Relaxed structures: SiO2

Biaxial strain was applied to SiO2 in the (100) plane. Positive strain is tensile. The atoms and the rest of the lattice relaxed, so that the only stress is the imposed one.

SiO2 (P41212), -1% biaxial strain in the (100) plane, relaxed in HSE06 (VASP):
{"group": "P2_12_12_1", "cell": {"a": 5.025, "b": 5.067, "c": 7.028}, "sites": [["O", "4a", 0.0083, 0.4116, 0.2964], ["O", "4a", 0.1537, 0.2587, 0.9501], ["Si", "4a", 0.046, 0.7076, 0.3747]]}

SiO2 (P41212), -1% biaxial strain in the (100) plane, relaxed in r2SCAN (VASP):
{"group": "P2_12_12_1", "cell": {"a": 4.941, "b": 4.989, "c": 6.863}, "sites": [["O", "4a", 0.0106, 0.3911, 0.3071], ["O", "4a", 0.1315, 0.2649, 0.9398], ["Si", "4a", 0.0572, 0.6972, 0.3746]]}

SiO2 (P41212), +1% biaxial strain in the (100) plane, relaxed in HSE06 (VASP):
{"group": "P2_12_12_1", "cell": {"a": 5.074, "b": 5.127, "c": 7.17}, "sites": [["O", "4a", 0.0051, 0.4319, 0.7859], ["O", "4a", 0.1668, 0.2562, 0.457], ["Si", "4a", 0.0395, 0.7178, 0.8747]]}

SiO2 (P41212), +2% biaxial strain in the (100) plane, relaxed in HSE06 (VASP):
{"group": "P2_12_12_1", "cell": {"a": 5.08, "b": 5.178, "c": 7.241}, "sites": [["O", "4a", 0.0039, 0.4493, 0.7769], ["O", "4a", 0.1706, 0.2541, 0.4592], ["Si", "4a", 0.0374, 0.726, 0.8744]]}

SiO2 (P41212), +2% biaxial strain in the (100) plane, relaxed in r2SCAN (VASP):
{"group": "P2_12_12_1", "cell": {"a": 5.001, "b": 5.09, "c": 7.071}, "sites": [["O", "4a", 0.0067, 0.4167, 0.7939], ["O", "4a", 0.1479, 0.2604, 0.4483], ["Si", "4a", 0.0486, 0.7101, 0.8743]]}

SiO2 (P41212), +2% biaxial strain in the (100) plane, other dimensions held, relaxed in HSE06 (VASP):
{"group": "P2_12_12_1", "cell": {"a": 5.076, "b": 5.178, "c": 7.241}, "sites": [["O", "4a", 0.0053, 0.4487, 0.777], ["O", "4a", 0.1705, 0.2528, 0.459], ["Si", "4a", 0.0374, 0.7258, 0.8744]]}

SiO2 (P41212), +2% biaxial strain in the (100) plane, other dimensions held, relaxed in r2SCAN (VASP):
{"group": "P2_12_12_1", "cell": {"a": 4.991, "b": 5.09, "c": 7.071}, "sites": [["O", "4a", 0.0067, 0.417, 0.7938], ["O", "4a", 0.1461, 0.2607, 0.4476], ["Si", "4a", 0.0494, 0.7102, 0.8742]]}
